Relaxed structures: Ti3Cr5

In Ti3Cr5, a fraction x of the Cr atoms was replaced by Mn. Every composition used one cell of 8 atoms with 5 of these sites, and the atoms and the lattice relaxed.

Ti3MnCr4 (Im-3m), relaxed in r2SCAN (VASP):
{"group": "Im-3m", "cell": {"a": 5.902}, "sites": [["Cr", "8c", 0.25, 0.25, 0.25], ["Mn", "2a", 0, 0, 0], ["Ti", "6b", 0, 0, 0.5]]}

Ti3Mn3Cr2 (R-3m), relaxed in r2SCAN (VASP):
{"group": "R-3m", "cell": {"a": 8.307, "c": 5.026}, "sites": [["Cr", "3a", 0, 0, 0], ["Cr", "3b", 0, 0, 0.5], ["Mn", "9d", 0, 0.5, 0.5], ["Ti", "9e", 0, 0.5, 0]]}

Ti3Mn4Cr (Im-3m), spin-polarized, relaxed in r2SCAN (VASP) (doubtful):
{"group": "Im-3m", "cell": {"a": 6.266}, "sites": [["Cr", "2a", 0, 0, 0], ["Mn", "8c", 0.25, 0.25, 0.25], ["Ti", "6b", 0, 0, 0.5]]}

Ti3Mn5 (Im-3m), relaxed in r2SCAN (VASP):
{"group": "Im-3m", "cell": {"a": 5.812}, "sites": [["Mn", "2a", 0, 0, 0], ["Mn", "8c", 0.25, 0.25, 0.25], ["Ti", "6b", 0, 0, 0.5]]}
